Relaxed structures: PtPdTe3S

In PtPdTe3S, every Pt atom was replaced by Sn or Ta. Each began in the structure of PtPdTe3S, and the atoms and the lattice relaxed within its symmetry.

PtPdTe3S (started in P3m1), relaxed in BEEF-vdW (VASP):
{"group": "Cm", "cell": {"a": 6.959, "b": 4.019, "c": 10.377, "beta": 90.03}, "sites": [["Pd", "2a", 0.0001, 0, 0.02], ["Pt", "2a", 0.4999, 0.5, 0.4883], ["S", "2a", 0.1669, 0.5, 0.1289], ["Te", "2a", 0.1667, 0.5, 0.6247], ["Te", "2a", 0.3331, 0, 0.3507], ["Te", "2a", 0.3333, 0, 0.8875]]}

SnPdTe3S (Cm), relaxed in BEEF-vdW (VASP):
{"group": "Cm", "cell": {"a": 7.194, "b": 4.099, "c": 10.991, "beta": 92.84}, "sites": [["Pd", "2a", 0.007, 0, 0.0102], ["S", "2a", 0.3505, 0, 0.103], ["Sn", "2a", 0.4936, 0.5, 0.4931], ["Te", "2a", 0.1527, 0.5, 0.3319], ["Te", "2a", 0.1629, 0.5, 0.8889], ["Te", "2a", 0.3331, 0, 0.6729]]}

TaPdTe3S (started in P3m1), relaxed in BEEF-vdW (VASP):
{"group": "Cm", "cell": {"a": 6.504, "b": 3.755, "c": 12.841, "beta": 90.02}, "sites": [["Pd", "2a", 0.4998, 0.5, 0.0284], ["S", "2a", 0.3332, 0, 0.1229], ["Ta", "2a", 0.0002, 0, 0.4799], ["Te", "2a", 0.1664, 0.5, 0.9075], ["Te", "2a", 0.1668, 0.5, 0.3393], ["Te", "2a", 0.3336, 0, 0.6221]]}

TaPdTe3S (started in P3m1), relaxed in r2SCAN+D3(BJ) (our DFT code):
{"group": "Cm", "cell": {"a": 6.44, "b": 3.717, "c": 12.278, "beta": 90.04}, "sites": [["Pd", "2a", 0.4997, 0.5, 0.0266], ["S", "2a", 0.3332, 0, 0.1237], ["Ta", "2a", 0.0003, 0, 0.4816], ["Te", "2a", 0.1663, 0.5, 0.9035], ["Te", "2a", 0.1668, 0.5, 0.3365], ["Te", "2a", 0.3338, 0, 0.6281]]}

TaPdTe3S (started in P3m1), relaxed in HSE06+D3(BJ) (our DFT code):
{"group": "Cm", "cell": {"a": 6.309, "b": 3.642, "c": 11.587, "beta": 90.0}, "sites": [["Pd", "2a", 0, 0, 0.0247], ["S", "2a", 0.3334, 0, 0.1278], ["Ta", "2a", 0, 0, 0.4845], ["Te", "2a", 0.1666, 0.5, 0.3293], ["Te", "2a", 0.1667, 0.5, 0.8934], ["Te", "2a", 0.3333, 0, 0.6402]]}

TaPdTe3S (started in P3m1), relaxed in rev-vdW-DF2 (CP2K):
{"group": "Cm", "cell": {"a": 6.506, "b": 3.757, "c": 12.34, "beta": 90.02}, "sites": [["Pd", "2a", 0.4998, 0.5, 0.0281], ["S", "2a", 0.1666, 0.5, 0.1245], ["Ta", "2a", 0.0002, 0, 0.4821], ["Te", "2a", 0.1669, 0.5, 0.6291], ["Te", "2a", 0.3331, 0, 0.9004], ["Te", "2a", 0.3334, 0, 0.3359]]}

TaPdTe3S (Cm), held on the lattice of PtPdTe3S, relaxed in rVV10 (our DFT code):
{"group": "Cm", "cell": {"a": 6.981, "b": 4.028, "c": 10.285, "beta": 90.01}, "sites": [["Pd", "2a", 0.5, 0.5, 0.0158], ["S", "2a", 0.3333, 0, 0.1187], ["Ta", "2a", 0, 0, 0.4912], ["Te", "2a", 0.1667, 0.5, 0.8899], ["Te", "2a", 0.1667, 0.5, 0.3324], ["Te", "2a", 0.3333, 0, 0.6519]]}

TaPdTe3S (started in Cm), held on the lattice of PtPdTe3S, relaxed in BEEF-vdW (VASP):
{"group": "P3m1", "cell": {"a": 4.018, "c": 10.38}, "sites": [["Pd", "1a", 0, 0, 0.9848], ["S", "1b", "1/3", "2/3", 0.8836], ["Ta", "1a", 0, 0, 0.5083], ["Te", "1b", "1/3", "2/3", 0.3491], ["Te", "1c", "2/3", "1/3", 0.109], ["Te", "1c", "2/3", "1/3", 0.6652]]}

TaPdTe3S (started in Cm), held on the lattice of PtPdTe3S, relaxed in r2SCAN+D3(BJ) (our DFT code):
{"group": "P3m1", "cell": {"a": 3.948, "c": 10.005}, "sites": [["Pd", "1a", 0, 0, 0.9846], ["S", "1b", "1/3", "2/3", 0.8817], ["Ta", "1a", 0, 0, 0.5082], ["Te", "1b", "1/3", "2/3", 0.3452], ["Te", "1c", "2/3", "1/3", 0.1111], ["Te", "1c", "2/3", "1/3", 0.6693]]}

TaPdTe3S (Cm), held on the lattice of PtPdTe3S, relaxed in HSE06+D3(BJ) (our DFT code):
{"group": "Cm", "cell": {"a": 6.767, "b": 3.907, "c": 9.558, "beta": 90.02}, "sites": [["Pd", "2a", 0, 0, 0.9831], ["S", "2a", 0.1666, 0.5, 0.8811], ["Ta", "2a", 0.5, 0.5, 0.5086], ["Te", "2a", 0.1666, 0.5, 0.3406], ["Te", "2a", 0.3333, 0, 0.1119], ["Te", "2a", 0.3334, 0, 0.6747]]}

TaPdTe3S (started in Cm), held on the lattice of PtPdTe3S, relaxed in rev-vdW-DF2 (CP2K):
{"group": "P3m1", "cell": {"a": 3.996, "c": 10.291}, "sites": [["Pd", "1a", 0, 0, 0.9816], ["S", "1b", "1/3", "2/3", 0.8806], ["Ta", "1a", 0, 0, 0.5095], ["Te", "1b", "1/3", "2/3", 0.3495], ["Te", "1c", "2/3", "1/3", 0.1103], ["Te", "1c", "2/3", "1/3", 0.6685]]}
